Relaxed structures: TiMoS2Te2

In TiMoS2Te2, one S atom in 8 was replaced by N, P or Br. All runs used one cell of 24 atoms, in which the atoms and the lattice relaxed.

N substituting for S in TiMoS2Te2 (P-6m2), 1 in 8, relaxed in rev-vdW-DF2 (VASP):
{"group": "P3m1", "cell": {"a": 6.546, "c": 13.569}, "sites": [["Mo", "1b", "1/3", "2/3", 0.9939], ["Mo", "3d", 0.3134, 0.1567, 0.9956], ["N", "1a", 0, 0, 0.9224], ["S", "1a", 0, 0, 0.1199], ["S", "3d", 0.5007, 0.0014, 0.8825], ["S", "3d", 0.5009, 0.0018, 0.106], ["Te", "1b", "1/3", "2/3", 0.3496], ["Te", "1b", "1/3", "2/3", 0.6521], ["Te", "3d", 0.3321, 0.166, 0.6519], ["Te", "3d", 0.3344, 0.1672, 0.3501], ["Ti", "1a", 0, 0, 0.4997], ["Ti", "3d", 0.0005, 0.5003, 0.5014]]}

P substituting for S in TiMoS2Te2 (P-6m2), 1 in 8, relaxed in rev-vdW-DF2 (VASP):
{"group": "P3m1", "cell": {"a": 6.651, "c": 13.334}, "sites": [["Mo", "1b", "1/3", "2/3", 0.9971], ["Mo", "3d", 0.3331, 0.1666, 0.9986], ["P", "1a", 0, 0, 0.8822], ["S", "1a", 0, 0, 0.1116], ["S", "3d", 0.0033, 0.5016, 0.1117], ["S", "3d", 0.5005, 0.0011, 0.8847], ["Te", "1b", "1/3", "2/3", 0.3524], ["Te", "1b", "1/3", "2/3", 0.6508], ["Te", "3d", 0.3323, 0.1661, 0.6518], ["Te", "3d", 0.3331, 0.1666, 0.352], ["Ti", "1a", 0, 0, 0.5028], ["Ti", "3d", 0.5005, 0.0009, 0.5023]]}

Br substituting for S in TiMoS2Te2 (P-6m2), 1 in 8, relaxed in rev-vdW-DF2 (VASP):
{"group": "P3m1", "cell": {"a": 6.721, "c": 13.521}, "sites": [["Br", "1a", 0, 0, 0.8731], ["Mo", "1b", "1/3", "2/3", 0.0034], ["Mo", "3d", 0.344, 0.172, 0.0028], ["S", "1a", 0, 0, 0.1086], ["S", "3d", 0.5, 0, 0.892], ["S", "3d", 0.5009, 0.0017, 0.115], ["Te", "1b", "1/3", "2/3", 0.3534], ["Te", "1b", "1/3", "2/3", 0.6446], ["Te", "3d", 0.3332, 0.1666, 0.3534], ["Te", "3d", 0.334, 0.167, 0.6437], ["Ti", "1a", 0, 0, 0.4993], ["Ti", "3d", 0.0004, 0.5002, 0.4988]]}
